Relaxed structures from a DFT study of H on S's site in WS2 (P63/mmc)

They can include metastable forms and reference structures, such as a clean host or a free molecule. Learned potentials proposed many of the starting structures, and made any amorphous part.

A periodic cell (HS35W18, charge +1), relaxed in r2SCAN+rVV10:
54
Lattice="9.5115 0 0 4.7557 8.2372 0 0 0 12.4942" pbc="T T T"
S 1.591 0.912 1.564
S 4.759 0.913 1.568
S 7.927 0.912 1.565
S 3.176 3.659 1.567
S 6.342 3.659 1.567
S 9.515 3.661 1.565
S 4.759 6.404 1.567
S 7.931 6.406 1.568
S 11.099 6.406 1.569
W 3.168 1.823 3.124
W 6.337 1.823 3.125
W 9.509 1.823 3.118
W 4.753 4.569 3.126
W 7.923 4.568 3.123
W 11.093 4.568 3.123
W 6.338 7.315 3.124
W 9.508 7.315 3.127
W 12.679 7.315 3.125
S 1.587 0.915 4.677
S 4.759 0.914 4.682
S 7.932 0.915 4.678
S 3.173 3.659 4.68
S 6.346 3.659 4.681
S 9.515 3.656 4.678
S 4.76 6.406 4.681
S 7.928 6.404 4.682
S 11.101 6.404 4.682
S 3.122 1.823 7.789
S 6.384 1.829 7.791
S 7.944 4.533 7.781
S 11.069 4.532 7.786
S 4.751 4.569 7.807
S 9.509 7.317 7.756
S 6.314 7.353 7.781
S 12.708 7.353 7.788
H 9.52 1.848 8.379
W 4.756 0.914 9.315
W 6.375 3.649 9.347
W 4.764 6.439 9.347
W 7.931 6.407 9.317
W 11.098 6.404 9.314
W 1.555 0.918 9.369
W 7.973 0.935 9.363
W 3.145 3.644 9.351
W 9.505 3.636 9.372
S 3.157 1.803 10.905
S 6.352 1.8 10.898
S 4.76 4.577 10.888
S 7.946 4.586 10.909
S 11.074 4.576 10.907
S 6.365 7.33 10.908
S 9.514 7.319 10.873
S 12.661 7.338 10.898
S 9.512 1.827 10.951

A periodic cell (HS35W18, charge -1), relaxed in r2SCAN+rVV10:
54
Lattice="9.5115 0 0 4.7557 8.2372 0 0 0 12.4942" pbc="T T T"
S 1.6 0.911 1.566
S 4.768 0.912 1.569
S 7.936 0.913 1.566
S 3.184 3.662 1.57
S 6.352 3.662 1.57
S 9.525 3.662 1.567
S 4.767 6.404 1.57
S 7.939 6.404 1.569
S 11.109 6.405 1.569
W 3.177 1.824 3.127
W 6.348 1.824 3.128
W 9.518 1.823 3.121
W 4.762 4.569 3.132
W 7.933 4.569 3.128
W 11.104 4.57 3.128
W 6.348 7.315 3.128
W 9.518 7.314 3.13
W 12.688 7.317 3.129
S 1.596 0.915 4.684
S 4.767 0.914 4.688
S 7.941 0.916 4.685
S 3.182 3.657 4.689
S 6.355 3.658 4.689
S 9.525 3.656 4.685
S 4.768 6.407 4.69
S 7.937 6.404 4.689
S 11.11 6.405 4.69
S 3.157 1.841 7.795
S 6.357 1.819 7.783
S 7.992 4.496 7.807
S 11.137 4.496 7.773
S 4.793 4.581 7.819
S 9.518 7.296 7.792
S 6.358 7.4 7.825
S 12.696 7.37 7.803
H 9.029 1.836 8.311
W 4.778 0.912 9.35
W 9.615 3.536 9.335
W 4.778 6.445 9.347
W 11.124 6.38 9.334
W 1.656 0.982 9.421
W 7.893 0.954 9.404
W 3.206 3.648 9.367
W 6.376 3.621 9.361
W 7.951 6.381 9.351
S 6.322 1.824 10.948
S 9.53 1.788 10.945
S 8 4.528 10.886
S 11.096 4.549 10.899
S 4.796 4.595 10.9
S 6.378 7.304 10.916
S 9.53 7.284 10.885
S 12.682 7.296 10.912
S 3.23 1.822 10.954

A periodic cell (HS35W18, charge -1, atomic moments summing to 1.7 μB), relaxed in r2SCAN+rVV10:
54
Lattice="9.5115 0 0 4.7557 8.2372 0 0 0 12.4942" pbc="T T T"
S 1.593 0.91 1.564
S 4.762 0.912 1.567
S 7.93 0.911 1.563
S 3.177 3.659 1.567
S 6.346 3.659 1.568
S 9.517 3.661 1.565
S 4.762 6.402 1.568
S 7.934 6.404 1.568
S 11.102 6.404 1.566
W 3.17 1.822 3.125
W 6.342 1.822 3.126
W 9.512 1.822 3.119
W 4.755 4.567 3.129
W 7.927 4.568 3.127
W 11.097 4.569 3.126
W 6.341 7.314 3.126
W 9.513 7.314 3.128
W 12.682 7.314 3.126
S 1.589 0.914 4.683
S 4.762 0.913 4.686
S 7.935 0.913 4.683
S 3.175 3.656 4.687
S 6.348 3.656 4.687
S 9.518 3.655 4.683
S 4.761 6.405 4.686
S 7.932 6.404 4.686
S 11.104 6.404 4.687
S 3.139 1.807 7.8
S 6.404 1.813 7.792
S 7.962 4.524 7.796
S 11.087 4.519 7.796
S 4.774 4.564 7.81
S 6.338 7.345 7.8
S 9.53 7.305 7.788
S 12.725 7.35 7.792
H 9.361 1.903 8.408
W 4.783 0.911 9.339
W 7.947 6.39 9.344
W 11.129 6.393 9.338
W 1.601 0.901 9.403
W 7.974 0.921 9.386
W 3.183 3.642 9.351
W 6.377 3.642 9.355
W 9.527 3.632 9.391
W 4.779 6.416 9.356
S 3.203 1.812 10.919
S 6.357 1.809 10.917
S 4.773 4.563 10.899
S 7.94 4.57 10.917
S 11.117 4.568 10.913
S 6.375 7.293 10.921
S 9.536 7.307 10.885
S 12.69 7.307 10.914
S 9.536 1.812 10.956

A periodic cell (HS35W18, charge -3), relaxed in r2SCAN+rVV10:
54
Lattice="9.5115 0 0 4.7557 8.2372 0 0 0 12.4942" pbc="T T T"
S 1.592 0.923 1.54
S 7.916 0.919 1.548
S 11.104 6.428 1.534
S 4.767 0.912 1.557
S 3.163 3.67 1.557
S 6.348 3.67 1.551
S 9.528 3.664 1.563
S 4.767 6.402 1.564
S 7.921 6.412 1.557
W 3.159 1.828 3.115
W 6.34 1.85 3.119
W 9.514 1.811 3.112
W 4.758 4.558 3.126
W 7.923 4.576 3.12
W 11.1 4.624 3.118
W 9.52 7.31 3.122
W 12.672 7.329 3.117
W 6.339 7.356 3.117
S 1.591 0.931 4.692
S 4.765 0.918 4.681
S 7.92 0.923 4.684
S 3.156 3.666 4.684
S 6.354 3.667 4.69
S 9.532 3.661 4.677
S 4.769 6.409 4.679
S 7.916 6.415 4.683
S 11.109 6.429 4.703
S 6.388 1.813 7.78
S 3.107 1.852 7.785
S 7.979 4.528 7.809
S 11.067 4.531 7.796
S 4.77 4.585 7.812
S 9.506 7.321 7.791
S 12.688 7.332 7.763
S 6.317 7.35 7.772
H 9.449 1.306 8.317
W 1.537 0.93 9.346
W 4.756 0.934 9.33
W 6.374 3.65 9.347
W 7.914 6.418 9.343
W 11.115 6.41 9.343
W 7.964 0.887 9.357
W 3.168 3.687 9.354
W 9.546 3.705 9.438
W 4.755 6.441 9.354
S 3.162 1.832 10.893
S 6.333 1.819 10.902
S 9.502 1.843 10.921
S 4.775 4.583 10.897
S 7.906 4.61 10.921
S 11.126 4.612 10.941
S 6.346 7.341 10.904
S 9.505 7.337 10.88
S 12.671 7.322 10.922

A periodic cell (HS35W18, charge -2, atomic moments summing to 0.9 μB), relaxed in r2SCAN+rVV10:
54
Lattice="9.5115 0 0 4.7557 8.2372 0 0 0 12.4942" pbc="T T T"
S 1.592 0.922 1.552
S 4.762 0.92 1.558
S 7.926 0.922 1.553
S 3.174 3.67 1.558
S 6.347 3.669 1.558
S 9.519 3.67 1.557
S 4.762 6.409 1.56
S 7.93 6.416 1.559
S 11.101 6.418 1.554
W 3.167 1.834 3.118
W 6.341 1.836 3.12
W 9.512 1.829 3.112
W 4.757 4.573 3.124
W 7.926 4.58 3.12
W 11.098 4.588 3.118
W 6.34 7.333 3.118
W 9.512 7.322 3.122
W 12.68 7.329 3.118
S 1.589 0.927 4.681
S 4.761 0.924 4.681
S 7.931 0.925 4.68
S 3.169 3.668 4.683
S 6.351 3.667 4.684
S 9.521 3.666 4.679
S 4.763 6.414 4.68
S 7.926 6.415 4.682
S 11.105 6.418 4.685
S 6.4 1.812 7.788
S 3.112 1.861 7.777
S 7.989 4.532 7.816
S 11.067 4.532 7.8
S 4.769 4.578 7.807
S 9.502 7.325 7.789
S 12.692 7.317 7.764
S 6.312 7.354 7.782
H 9.413 1.296 8.303
W 4.757 0.937 9.327
W 1.53 0.96 9.335
W 6.376 3.66 9.346
W 7.915 6.42 9.345
W 11.113 6.413 9.342
W 7.976 0.86 9.363
W 3.169 3.686 9.355
W 9.552 3.704 9.445
W 4.747 6.427 9.352
S 3.159 1.83 10.889
S 6.34 1.818 10.894
S 9.498 1.842 10.926
S 4.775 4.577 10.901
S 7.905 4.612 10.924
S 11.127 4.617 10.943
S 9.503 7.343 10.878
S 12.673 7.309 10.927
S 6.34 7.357 10.893

A periodic cell (HS35W18, atomic moments summing to 0.9 μB), relaxed in r2SCAN+rVV10:
54
Lattice="9.5115 0 0 4.7557 8.2372 0 0 0 12.4942" pbc="T T T"
S 1.592 0.911 1.565
S 4.76 0.912 1.568
S 7.928 0.912 1.565
S 3.176 3.661 1.567
S 6.344 3.661 1.568
S 9.516 3.662 1.565
S 4.76 6.405 1.568
S 7.931 6.405 1.568
S 11.1 6.406 1.568
W 3.169 1.824 3.124
W 6.339 1.823 3.125
W 9.51 1.823 3.118
W 4.754 4.569 3.127
W 7.925 4.569 3.125
W 11.095 4.569 3.125
W 6.339 7.315 3.126
W 9.51 7.314 3.127
W 12.68 7.315 3.126
S 1.587 0.915 4.68
S 4.76 0.914 4.684
S 7.933 0.915 4.68
S 3.174 3.659 4.683
S 6.346 3.658 4.683
S 9.516 3.655 4.68
S 4.76 6.406 4.684
S 7.93 6.404 4.684
S 11.102 6.405 4.684
S 3.134 1.834 7.792
S 6.372 1.832 7.793
S 7.945 4.523 7.79
S 11.081 4.524 7.789
S 4.758 4.577 7.817
S 9.509 7.313 7.776
S 6.326 7.377 7.806
S 12.692 7.375 7.806
H 9.499 1.818 8.417
W 4.758 0.918 9.336
W 7.934 6.399 9.331
W 11.1 6.398 9.33
W 1.598 0.958 9.397
W 7.92 0.957 9.401
W 3.158 3.647 9.361
W 6.366 3.642 9.359
W 9.523 3.592 9.356
W 4.76 6.442 9.35
S 3.183 1.817 10.931
S 6.321 1.813 10.931
S 4.761 4.587 10.897
S 7.96 4.568 10.902
S 11.069 4.563 10.904
S 6.359 7.318 10.909
S 9.511 7.306 10.883
S 12.662 7.317 10.91
S 9.511 1.816 10.963

A periodic cell (HS35W18, atomic moments summing to 0.9 μB), relaxed in r2SCAN+rVV10:
54
Lattice="9.5115 0 0 4.7557 8.2372 0 0 0 12.4942" pbc="T T T"
S 1.616 0.907 1.522
S 4.783 0.907 1.526
S 7.952 0.908 1.523
S 3.198 3.656 1.526
S 6.368 3.656 1.525
S 9.54 3.657 1.524
S 4.783 6.401 1.526
S 7.955 6.401 1.527
S 11.123 6.4 1.527
W 3.192 1.819 3.083
W 6.363 1.819 3.083
W 9.534 1.818 3.077
W 4.777 4.565 3.084
W 7.948 4.564 3.083
W 11.118 4.564 3.085
W 6.363 7.31 3.083
W 9.534 7.31 3.086
W 12.703 7.311 3.084
S 1.611 0.911 4.638
S 4.783 0.91 4.642
S 7.957 0.911 4.638
S 3.2 3.654 4.642
S 6.369 3.654 4.641
S 9.539 3.651 4.637
S 4.784 6.401 4.642
S 7.952 6.399 4.643
S 11.125 6.401 4.644
S 6.392 1.849 7.742
S 7.967 4.536 7.741
S 11.106 4.524 7.746
S 9.541 7.319 7.732
S 3.165 1.835 7.753
S 4.785 4.586 7.773
S 6.364 7.382 7.766
S 12.729 7.387 7.761
H 9.328 1.899 8.324
W 4.794 0.926 9.292
W 7.955 0.982 9.341
W 9.534 3.597 9.308
W 3.189 3.652 9.315
W 6.393 3.654 9.316
W 4.797 6.449 9.306
W 7.968 6.401 9.292
W 11.134 6.405 9.283
W 1.65 0.938 9.376
S 9.55 7.311 10.838
S 3.229 1.825 10.895
S 6.36 1.823 10.884
S 9.551 1.818 10.911
S 4.787 4.596 10.854
S 7.991 4.571 10.861
S 11.098 4.568 10.853
S 6.395 7.307 10.879
S 12.694 7.337 10.856

A periodic cell (HS35W18, atomic moments summing to 0.9 μB), relaxed in r2SCAN+rVV10:
54
Lattice="9.5115 0 0 4.7557 8.2372 0 0 0 12.4942" pbc="T T T"
S 1.588 0.911 1.562
S 4.756 0.914 1.565
S 7.924 0.912 1.562
S 3.172 3.659 1.564
S 6.34 3.658 1.565
S 9.511 3.661 1.561
S 4.756 6.403 1.565
S 7.927 6.406 1.565
S 11.095 6.406 1.565
W 3.165 1.823 3.123
W 6.336 1.823 3.123
W 9.506 1.823 3.115
W 4.75 4.567 3.124
W 7.921 4.568 3.122
W 11.091 4.568 3.121
W 6.335 7.314 3.123
W 9.505 7.315 3.124
W 12.677 7.315 3.122
S 1.582 0.915 4.677
S 4.756 0.914 4.681
S 7.93 0.914 4.677
S 3.169 3.659 4.68
S 6.343 3.657 4.681
S 9.512 3.656 4.677
S 4.756 6.404 4.679
S 7.926 6.404 4.681
S 11.098 6.404 4.68
S 3.111 1.815 7.792
S 6.401 1.794 7.802
S 4.759 4.545 7.811
S 7.976 4.514 7.812
S 11.072 4.516 7.803
S 6.311 7.313 7.781
S 9.507 7.302 7.777
S 12.71 7.297 7.78
H 9.466 1.416 8.31
W 1.518 0.906 9.348
W 4.755 0.904 9.326
W 6.378 3.632 9.349
W 7.924 6.398 9.338
W 11.107 6.391 9.335
W 7.994 0.852 9.363
W 3.154 3.638 9.359
W 9.543 3.674 9.431
W 4.759 6.401 9.358
S 3.146 1.787 10.894
S 6.351 1.784 10.892
S 9.505 1.819 10.942
S 4.768 4.543 10.899
S 7.914 4.583 10.93
S 11.103 4.588 10.939
S 6.351 7.33 10.904
S 9.506 7.316 10.883
S 12.67 7.303 10.918

A periodic cell (HS35W18, charge -1), relaxed in r2SCAN+rVV10:
54
Lattice="9.5115 0 0 4.7557 8.2372 0 0 0 12.4942" pbc="T T T"
S 1.597 0.917 1.557
S 4.765 0.917 1.561
S 7.933 0.917 1.558
S 3.182 3.666 1.561
S 6.35 3.665 1.561
S 9.521 3.667 1.558
S 4.765 6.409 1.561
S 7.936 6.41 1.56
S 11.105 6.411 1.561
W 3.174 1.829 3.119
W 6.345 1.828 3.12
W 9.516 1.828 3.113
W 4.76 4.574 3.123
W 7.93 4.574 3.12
W 11.101 4.575 3.119
W 6.345 7.32 3.119
W 9.515 7.319 3.122
W 12.686 7.321 3.12
S 1.593 0.92 4.675
S 4.764 0.919 4.68
S 7.939 0.921 4.677
S 3.179 3.664 4.679
S 6.353 3.662 4.681
S 9.522 3.661 4.676
S 4.765 6.411 4.68
S 7.934 6.409 4.681
S 11.107 6.409 4.68
S 6.371 1.802 7.786
S 3.134 1.878 7.768
S 7.998 4.51 7.811
S 11.12 4.522 7.77
S 4.785 4.587 7.811
S 9.494 7.31 7.779
S 12.678 7.346 7.783
S 6.316 7.412 7.81
H 9.172 1.577 8.333
W 4.751 0.924 9.33
W 6.376 3.628 9.344
W 4.742 6.444 9.345
W 7.923 6.406 9.338
W 11.103 6.397 9.332
W 7.904 0.885 9.41
W 1.577 1.049 9.359
W 9.623 3.606 9.372
W 3.188 3.671 9.36
S 3.173 1.821 10.912
S 6.305 1.823 10.924
S 9.495 1.823 10.944
S 4.794 4.59 10.891
S 7.961 4.564 10.888
S 11.098 4.585 10.919
S 9.495 7.312 10.874
S 12.662 7.281 10.928
S 6.347 7.364 10.882

A periodic cell (HS35W18, charge -2, atomic moments summing to 0.9 μB), relaxed in r2SCAN+rVV10:
54
Lattice="9.5115 0 0 4.7557 8.2372 0 0 0 12.4942" pbc="T T T"
S 1.593 0.909 1.566
S 4.766 0.912 1.565
S 7.936 0.912 1.563
S 3.183 3.659 1.566
S 6.349 3.657 1.567
S 9.523 3.664 1.562
S 4.767 6.4 1.568
S 7.942 6.403 1.567
S 11.107 6.404 1.564
W 3.173 1.822 3.126
W 6.345 1.822 3.128
W 9.513 1.831 3.121
W 4.76 4.566 3.132
W 7.934 4.568 3.128
W 11.103 4.57 3.127
W 6.347 7.311 3.128
W 9.519 7.315 3.131
W 12.688 7.318 3.126
S 1.59 0.914 4.687
S 4.764 0.915 4.69
S 7.939 0.915 4.688
S 3.179 3.654 4.692
S 6.351 3.655 4.691
S 9.524 3.663 4.692
S 4.766 6.405 4.69
S 7.939 6.402 4.69
S 11.111 6.404 4.691
S 3.143 1.82 7.793
S 6.371 1.816 7.775
S 7.976 4.51 7.799
S 11.112 4.502 7.779
S 4.785 4.574 7.82
S 9.526 7.294 7.795
S 6.356 7.376 7.812
S 12.713 7.37 7.794
H 9.122 1.877 8.369
W 4.782 0.912 9.344
W 11.135 6.384 9.334
W 1.644 0.929 9.422
W 7.916 0.953 9.39
W 3.199 3.64 9.359
W 6.374 3.622 9.36
W 9.568 3.593 9.357
W 4.786 6.436 9.352
W 7.949 6.38 9.35
S 3.222 1.819 10.938
S 6.331 1.818 10.939
S 9.534 1.803 10.937
S 7.969 4.546 10.902
S 4.785 4.581 10.898
S 11.118 4.561 10.905
S 6.38 7.292 10.919
S 9.539 7.292 10.882
S 12.691 7.304 10.91

A periodic cell (HS35W18, charge -2, atomic moments summing to 0.9 μB), relaxed in r2SCAN+rVV10:
54
Lattice="9.5115 0 0 4.7557 8.2372 0 0 0 12.4942" pbc="T T T"
S 1.585 0.919 1.571
S 4.754 0.92 1.575
S 7.92 0.924 1.568
S 3.168 3.671 1.573
S 6.342 3.67 1.575
S 9.511 3.671 1.575
S 4.754 6.41 1.579
S 7.925 6.414 1.575
S 11.097 6.415 1.57
W 3.159 1.837 3.134
W 6.335 1.835 3.136
W 9.502 1.831 3.129
W 4.749 4.572 3.141
W 7.919 4.581 3.138
W 11.093 4.586 3.136
W 6.335 7.327 3.136
W 9.507 7.32 3.139
W 12.673 7.333 3.134
S 1.583 0.926 4.696
S 4.751 0.924 4.697
S 7.924 0.927 4.698
S 3.164 3.667 4.701
S 6.343 3.666 4.701
S 9.513 3.667 4.698
S 4.753 6.414 4.698
S 7.922 6.416 4.7
S 11.101 6.417 4.702
S 3.122 1.811 7.798
S 6.37 1.784 7.799
S 7.952 4.495 7.811
S 11.082 4.492 7.797
S 4.765 4.557 7.834
S 9.498 7.281 7.807
S 12.68 7.341 7.801
S 6.319 7.358 7.819
H 9.315 1.698 8.434
W 1.589 0.941 9.408
W 4.752 0.895 9.355
W 7.91 0.897 9.416
W 3.171 3.626 9.369
W 6.362 3.602 9.373
W 9.537 3.595 9.392
W 4.743 6.422 9.367
W 7.916 6.37 9.358
W 11.104 6.37 9.352
S 3.182 1.802 10.938
S 6.308 1.79 10.949
S 7.934 4.545 10.92
S 11.095 4.547 10.928
S 4.765 4.56 10.906
S 6.345 7.299 10.92
S 9.502 7.281 10.896
S 12.656 7.278 10.938
S 9.501 1.799 10.965

A periodic cell (HS75W38, charge +1), relaxed in r2SCAN+rVV10:
114
Lattice="-11.0967 -8.2372 0 -12.6819 5.4914 0 -6.341 0 -12.4942" pbc="T T T"
S -15.852 -7.323 -10.945
S -23.78 -4.576 -10.937
S -20.609 -4.576 -10.94
S -17.438 -4.574 -10.945
S -14.267 -4.576 -10.941
S -25.364 -1.83 -10.939
S -22.194 -1.83 -10.939
S -19.023 -1.83 -10.941
S -15.853 -1.83 -10.939
S -12.682 -1.83 -10.938
S -9.513 -1.83 -10.939
S -23.779 0.915 -10.94
S -20.609 0.915 -10.94
S -17.438 0.915 -10.939
S -14.268 0.915 -10.936
S -11.098 0.915 -10.937
S -7.929 0.914 -10.944
S -19.024 3.66 -10.941
S -15.853 3.661 -10.939
W -17.438 -6.406 -9.388
W -14.269 -6.406 -9.381
W -25.365 -3.66 -9.377
W -22.193 -3.661 -9.378
W -19.022 -3.661 -9.381
W -15.853 -3.662 -9.38
W -12.682 -3.661 -9.378
W -23.779 -0.915 -9.378
W -20.608 -0.915 -9.379
W -17.438 -0.915 -9.379
W -14.268 -0.915 -9.377
W -11.096 -0.915 -9.377
W -7.926 -0.914 -9.381
W -22.193 1.831 -9.379
W -19.023 1.831 -9.38
W -15.853 1.831 -9.378
W -12.682 1.831 -9.376
W -9.51 1.831 -9.379
W -17.439 4.578 -9.38
S -15.857 -7.319 -7.821
S -20.607 -4.576 -7.819
S -17.438 -4.581 -7.822
S -14.269 -4.577 -7.82
S -11.097 -4.576 -7.818
S -25.366 -1.829 -7.818
S -22.193 -1.83 -7.819
S -19.023 -1.832 -7.819
S -15.854 -1.832 -7.818
S -12.682 -1.831 -7.817
S -9.51 -1.83 -7.818
S -20.608 0.915 -7.819
S -17.439 0.915 -7.819
S -14.268 0.916 -7.817
S -11.095 0.916 -7.817
S -7.922 0.918 -7.821
S -19.023 3.663 -7.82
S -15.855 3.663 -7.818
S -12.682 3.662 -7.817
S -14.331 -6.409 -4.688
S -11.104 -6.41 -4.711
S -22.169 -3.675 -4.702
S -18.989 -3.713 -4.69
S -15.887 -3.714 -4.691
S -12.707 -3.676 -4.701
S -9.513 -3.656 -4.71
S -20.605 -0.919 -4.711
S -17.442 -0.913 -4.716
S -14.276 -0.924 -4.715
S -11.098 -0.919 -4.715
S -7.902 -0.862 -4.689
S -4.786 -0.859 -4.69
S -15.859 1.841 -4.716
S -12.673 1.828 -4.715
S -9.45 1.825 -4.691
S -19.026 1.86 -4.701
S -14.266 4.577 -4.715
H -6.347 1.828 -4.085
W -12.696 -7.324 -3.154
W -11.103 -4.579 -3.151
W -7.927 -4.573 -3.152
W -22.191 -1.834 -3.152
W -19.017 -1.84 -3.154
W -15.865 -1.841 -3.156
W -12.69 -1.834 -3.154
W -9.508 -1.82 -3.152
W -17.439 0.922 -3.153
W -14.269 0.915 -3.159
W -11.083 0.912 -3.156
W -15.858 3.675 -3.155
W -12.677 3.656 -3.154
W -20.576 -4.596 -3.13
W -17.437 -4.62 -3.097
W -14.3 -4.594 -3.13
W -6.343 -1.793 -3.129
W -7.892 0.935 -3.096
W -4.794 0.938 -3.094
S -14.278 -6.427 -1.563
S -11.101 -6.412 -1.592
S -22.187 -3.667 -1.59
S -18.999 -3.66 -1.564
S -15.877 -3.659 -1.564
S -12.691 -3.664 -1.59
S -9.514 -3.657 -1.593
S -6.342 -3.653 -1.59
S -20.605 -0.917 -1.593
S -17.44 -0.913 -1.594
S -14.277 -0.916 -1.597
S -11.101 -0.916 -1.593
S -7.94 -0.896 -1.561
S -4.742 -0.894 -1.563
S -15.851 1.838 -1.596
S -12.678 1.824 -1.597
S -9.502 1.808 -1.563
S -14.265 4.575 -1.594
S -6.343 1.831 -1.505

A periodic cell (HS75W38, charge -1), relaxed in r2SCAN+rVV10:
114
Lattice="-11.0967 -8.2372 0 -12.6819 5.4914 0 -6.341 0 -12.4942" pbc="T T T"
S -15.853 -7.322 -10.949
S -23.78 -4.575 -10.943
S -20.61 -4.575 -10.944
S -17.439 -4.574 -10.949
S -14.268 -4.575 -10.949
S -25.365 -1.831 -10.948
S -22.194 -1.83 -10.945
S -19.025 -1.828 -10.944
S -15.855 -1.828 -10.945
S -12.683 -1.828 -10.946
S -9.512 -1.828 -10.945
S -23.779 0.916 -10.947
S -20.609 0.917 -10.945
S -17.441 0.917 -10.943
S -14.27 0.917 -10.943
S -11.098 0.917 -10.943
S -7.929 0.915 -10.946
S -19.025 3.662 -10.944
S -15.855 3.663 -10.944
W -17.439 -6.405 -9.389
W -14.269 -6.405 -9.387
W -25.366 -3.659 -9.383
W -22.195 -3.66 -9.382
W -19.024 -3.66 -9.384
W -15.853 -3.661 -9.386
W -12.684 -3.66 -9.386
W -23.781 -0.914 -9.385
W -20.61 -0.914 -9.382
W -17.44 -0.914 -9.382
W -14.269 -0.914 -9.383
W -11.098 -0.914 -9.383
W -7.928 -0.913 -9.381
W -22.195 1.833 -9.384
W -19.025 1.833 -9.381
W -15.855 1.833 -9.381
W -12.683 1.832 -9.382
W -9.512 1.832 -9.382
W -17.44 4.579 -9.383
S -15.856 -7.316 -7.823
S -20.608 -4.575 -7.82
S -17.437 -4.578 -7.825
S -14.268 -4.576 -7.826
S -11.099 -4.575 -7.824
S -25.367 -1.828 -7.823
S -22.196 -1.829 -7.821
S -19.025 -1.832 -7.821
S -15.854 -1.832 -7.823
S -12.684 -1.83 -7.823
S -9.513 -1.829 -7.821
S -20.611 0.917 -7.821
S -17.44 0.916 -7.82
S -14.269 0.916 -7.821
S -11.098 0.916 -7.821
S -7.924 0.919 -7.821
S -19.024 3.665 -7.819
S -15.855 3.664 -7.82
S -12.684 3.662 -7.82
S -14.29 -6.371 -4.699
S -11.084 -6.407 -4.705
S -18.94 -3.764 -4.667
S -22.164 -3.676 -4.703
S -15.817 -3.749 -4.712
S -12.664 -3.668 -4.689
S -9.487 -3.655 -4.702
S -20.582 -0.935 -4.717
S -17.428 -0.939 -4.72
S -14.255 -0.933 -4.711
S -11.076 -0.919 -4.693
S -7.906 -0.846 -4.67
S -4.767 -0.795 -4.656
S -15.85 1.844 -4.72
S -12.665 1.826 -4.707
S -9.472 1.816 -4.687
S -19.008 1.858 -4.705
S -14.262 4.581 -4.707
H -6.769 1.746 -4.148
W -7.901 -4.586 -3.154
W -19 -1.861 -3.154
W -15.843 -1.861 -3.161
W -22.171 -1.838 -3.152
W -17.423 0.91 -3.163
W -14.266 0.912 -3.159
W -12.672 -7.318 -3.144
W -17.315 -4.699 -3.12
W -20.598 -4.615 -3.127
W -14.235 -4.584 -3.108
W -11.071 -4.578 -3.14
W -12.666 -1.834 -3.139
W -9.489 -1.828 -3.13
W -6.337 -1.799 -3.134
W -11.085 0.914 -3.133
W -4.72 1.042 -3.067
W -15.848 3.672 -3.145
W -12.67 3.66 -3.149
W -7.959 0.936 -3.044
S -11.07 -6.415 -1.588
S -22.181 -3.662 -1.584
S -18.969 -3.699 -1.595
S -15.852 -3.663 -1.566
S -12.643 -3.654 -1.564
S -9.48 -3.672 -1.584
S -6.318 -3.659 -1.598
S -20.578 -0.933 -1.595
S -17.426 -0.931 -1.608
S -14.271 -0.921 -1.598
S -11.086 -0.92 -1.575
S -4.739 -0.894 -1.575
S -15.849 1.829 -1.598
S -12.689 1.826 -1.591
S -14.258 4.57 -1.592
S -14.217 -6.418 -1.532
S -7.914 -0.942 -1.542
S -9.55 1.841 -1.528
S -6.334 1.81 -1.493
